Ti3InN (C2/m)

The starting structure is a calculated one from the Alexandria database (agm003704766).

Structure relaxed by r2SCAN in our DFT code. Also run on that structure: the hybrid HSE06 (our DFT code). Relaxed separately: PBEsol (our DFT code) and the machine-learned potential PET-OMAD-S.

Computing times, on virtual CPUs of a shared AMD EPYC server
Method | k-points | One run
r2SCAN (our DFT code) | 9×9×5 | 1.8 min on 1 CPU
r2SCAN (VASP) | 9×9×5 | not given
PBEsol (our DFT code) | 9×9×5 | 71 s on 1 CPU
r2SCAN+SOC (our DFT code) | 9×9×5 | 73 s on 6 CPUs
SCAN+rVV10 (VASP) | 9×9×5 | not given
HSE06 (our DFT code) | 9×9×5 | 3.1 min on 8 CPUs
PET-OMAD-S | n/a | under 1 s on 1 CPU
One run is the wall time to compute the 10-atom cell from scratch, at fixed geometry with those k-points, plus any analysis of its bands, orbitals and charges, which differs between methods.

HSE06 tends to make a metal's bands too wide and its moments too large, so a GGA is often nearer to measurement. The density of states is a broadened average over interpolated bands, and can be 20% or more from the value at the Fermi level itself.

The crystal is monoclinic (C2/m). Its primitive cell in extended XYZ format, in Å:
10
Lattice="4.9365 -2.0739 0.0001 4.9365 2.0739 0.0001 -3.4434 0 7.3293" pbc="T T T"
N -2.017 0 6.829
N 8.446 0 0.5
Ti 0.465 0 1.338
Ti 5.965 0 5.991
Ti -1.041 0 5.01
Ti 7.47 0 2.319
Ti 3.304 0 0.399
Ti 3.126 0 6.93
In 1.844 0 4.19
In 4.585 0 3.139

At 0 K, PBEsol finds no imaginary vibration at the zone centre.

Formation energy (eV/atom): r2SCAN gives −0.956, PBEsol gives −0.950, PET-OMAD-S gives −0.972
Volume per atom (Å³): r2SCAN gives 15.01, PBEsol gives 14.66, PET-OMAD-S gives 14.70
Bulk modulus (GPa): PBEsol gives 143, PET-OMAD-S gives 129
Density of states at E_F (states/eV per atom): r2SCAN gives 0.62, HSE06 gives 0.44, PBEsol gives 0.67
Shear modulus (GPa): PBEsol gives 71, PET-OMAD-S gives 64
Debye temperature from elasticity (K): PBEsol gives 460, PET-OMAD-S gives 436
Highest phonon at Γ (cm⁻¹): PBEsol gives 615, PET-OMAD-S gives 624

It has no band gap in r2SCAN, and the states at the Fermi level are mainly Ti d. It has none in HSE06 either.

A sample of this composition has been made, with a cell that fits Pm-3m (quoted by Chen et al., 2017).